Relaxed structures: LiFeBr2I2

Biaxial strain was applied to LiFeBr2I2 in the (001) plane. Positive strain is tensile. Indices refer to the conventional cell of the ordered crystal (C2). The atoms and the rest of the lattice relaxed, so that the only stress is the imposed one.

LiFeBr2I2 (C2), -1.5% biaxial strain in the (001) plane, spin-polarized, relaxed in HSE06:
{"group": "C2", "cell": {"a": 8.994, "b": 11.04, "c": 6.394, "beta": 133.08}, "sites": [["Br", "4c", 0.2038, 0.8806, 0.9207], ["Fe", "2b", 0, 0.7619, 0.5], ["I", "4c", 0.2324, 0.6314, 0.4973], ["Li", "2a", 0, 0.9933, 0]]}

LiFeBr2I2 (C2), -1.5% biaxial strain in the (001) plane, spin-polarized, relaxed in PBEsol:
{"group": "C2", "cell": {"a": 8.345, "b": 10.93, "c": 5.989, "beta": 133.56}, "sites": [["Br", "4c", 0.2103, 0.6183, 0.948], ["Fe", "2b", 0, 0.737, 0.5], ["I", "4c", 0.24, 0.3678, 0.4743], ["Li", "2a", 0, 0.0118, 0]]}

LiFeBr2I2 (C2), -1.5% biaxial strain in the (001) plane, spin-polarized, relaxed in r2SCAN:
{"group": "C2", "cell": {"a": 8.539, "b": 11.148, "c": 6.189, "beta": 133.58}, "sites": [["Br", "4c", 0.2252, 0.8796, 0.9392], ["Fe", "2b", 0, 0.7627, 0.5], ["I", "4c", 0.2371, 0.6329, 0.4847], ["Li", "2a", 0, 0.9912, 0]]}

LiFeBr2I2 (C2), -0.75% biaxial strain in the (001) plane, spin-polarized, relaxed in HSE06:
{"group": "C2", "cell": {"a": 9.063, "b": 11.124, "c": 6.392, "beta": 133.39}, "sites": [["Br", "4c", 0.2027, 0.8804, 0.9215], ["Fe", "2b", 0, 0.7617, 0.5], ["I", "4c", 0.231, 0.632, 0.498], ["Li", "2a", 0, 0.9925, 0]]}

LiFeBr2I2 (C2), -0.75% biaxial strain in the (001) plane, spin-polarized, relaxed in PBEsol:
{"group": "C2", "cell": {"a": 8.409, "b": 11.014, "c": 5.992, "beta": 133.96}, "sites": [["Br", "4c", 0.2118, 0.6182, 0.9489], ["Fe", "2b", 0, 0.7372, 0.5], ["I", "4c", 0.2424, 0.3671, 0.4756], ["Li", "2a", 0, 0.0133, 0]]}

LiFeBr2I2 (C2), -0.75% biaxial strain in the (001) plane, spin-polarized, relaxed in r2SCAN:
{"group": "C2", "cell": {"a": 8.605, "b": 11.233, "c": 6.188, "beta": 133.93}, "sites": [["Br", "4c", 0.2244, 0.8797, 0.9399], ["Fe", "2b", 0, 0.7624, 0.5], ["I", "4c", 0.2359, 0.6335, 0.4855], ["Li", "2a", 0, 0.9902, 0]]}

LiFeBr2I2 (C2), +0.75% biaxial strain in the (001) plane, spin-polarized, relaxed in HSE06:
{"group": "C2", "cell": {"a": 9.199, "b": 11.292, "c": 6.388, "beta": 133.96}, "sites": [["Br", "4c", 0.2004, 0.1201, 0.4775], ["Fe", "2b", 0, 0.2387, 0.5], ["I", "4c", 0.2283, 0.3667, 0.9571], ["Li", "2a", 0, 0.0087, 0]]}

LiFeBr2I2 (C2), +0.75% biaxial strain in the (001) plane, spin-polarized, relaxed in PBEsol:
{"group": "C2", "cell": {"a": 8.53, "b": 11.18, "c": 6.008, "beta": 134.73}, "sites": [["Br", "4c", 0.2154, 0.3817, 0.4798], ["Fe", "2b", 0, 0.2625, 0.5], ["I", "4c", 0.2473, 0.6343, 0.0162], ["Li", "2a", 0, 0.9845, 0]]}

LiFeBr2I2 (C2), +0.75% biaxial strain in the (001) plane, spin-polarized, relaxed in r2SCAN:
{"group": "C2", "cell": {"a": 8.735, "b": 11.402, "c": 6.188, "beta": 134.59}, "sites": [["Br", "4c", 0.2226, 0.8795, 0.9417], ["Fe", "2b", 0, 0.762, 0.5], ["I", "4c", 0.2335, 0.6348, 0.4874], ["Li", "2a", 0, 0.9884, 0]]}

LiFeBr2I2 (C2), +1.5% biaxial strain in the (001) plane, spin-polarized, relaxed in HSE06:
{"group": "C2", "cell": {"a": 9.157, "b": 11.376, "c": 6.389, "beta": 133.53}, "sites": [["Br", "4c", 0.1991, 0.1204, 0.4742], ["Fe", "2b", 0, 0.2389, 0.5], ["I", "4c", 0.2271, 0.3661, 0.9536], ["Li", "2a", 0, 0.0093, 0]]}

LiFeBr2I2 (C2), +1.5% biaxial strain in the (001) plane, spin-polarized, relaxed in PBEsol:
{"group": "C2", "cell": {"a": 8.478, "b": 11.263, "c": 6.015, "beta": 134.37}, "sites": [["Br", "4c", 0.2177, 0.3815, 0.4827], ["Fe", "2b", 0, 0.2624, 0.5], ["I", "4c", 0.2498, 0.635, 0.0197], ["Li", "2a", 0, 0.9835, 0]]}

LiFeBr2I2 (C2), +1.5% biaxial strain in the (001) plane, spin-polarized, relaxed in r2SCAN:
{"group": "C2", "cell": {"a": 8.769, "b": 11.487, "c": 6.189, "beta": 134.68}, "sites": [["Br", "4c", 0.2216, 0.1207, 0.5005], ["Fe", "2b", 0, 0.2382, 0.5], ["I", "4c", 0.2322, 0.3645, 0.976], ["Li", "2a", 0, 0.0123, 0]]}

LiFeBr2I2 (C2), +1.5% biaxial strain in the (001) plane, other dimensions held, spin-polarized, relaxed in HSE06:
{"group": "C2", "cell": {"a": 9.249, "b": 11.376, "c": 6.441, "beta": 134.01}, "sites": [["Br", "4c", 0.1969, 0.1204, 0.4737], ["Fe", "2b", 0, 0.2387, 0.5], ["I", "4c", 0.2286, 0.3662, 0.9531], ["Li", "2a", 0, 0.0092, 0]]}

LiFeBr2I2 (C2), +1.5% biaxial strain in the (001) plane, other dimensions held, spin-polarized, relaxed in PBEsol:
{"group": "C2", "cell": {"a": 8.573, "b": 11.263, "c": 6.04, "beta": 134.62}, "sites": [["Br", "4c", 0.2158, 0.3815, 0.4836], ["Fe", "2b", 0, 0.2624, 0.5], ["I", "4c", 0.2494, 0.1346, 0.9798], ["Li", "2a", 0, 0.9844, 0]]}

LiFeBr2I2 (C2), +1.5% biaxial strain in the (001) plane, other dimensions held, spin-polarized, relaxed in r2SCAN:
{"group": "C2", "cell": {"a": 8.8, "b": 11.487, "c": 6.234, "beta": 134.71}, "sites": [["Br", "4c", 0.2192, 0.8792, 0.9386], ["Fe", "2b", 0, 0.7619, 0.5], ["I", "4c", 0.2331, 0.6353, 0.4905], ["Li", "2a", 0, 0.9882, 0]]}
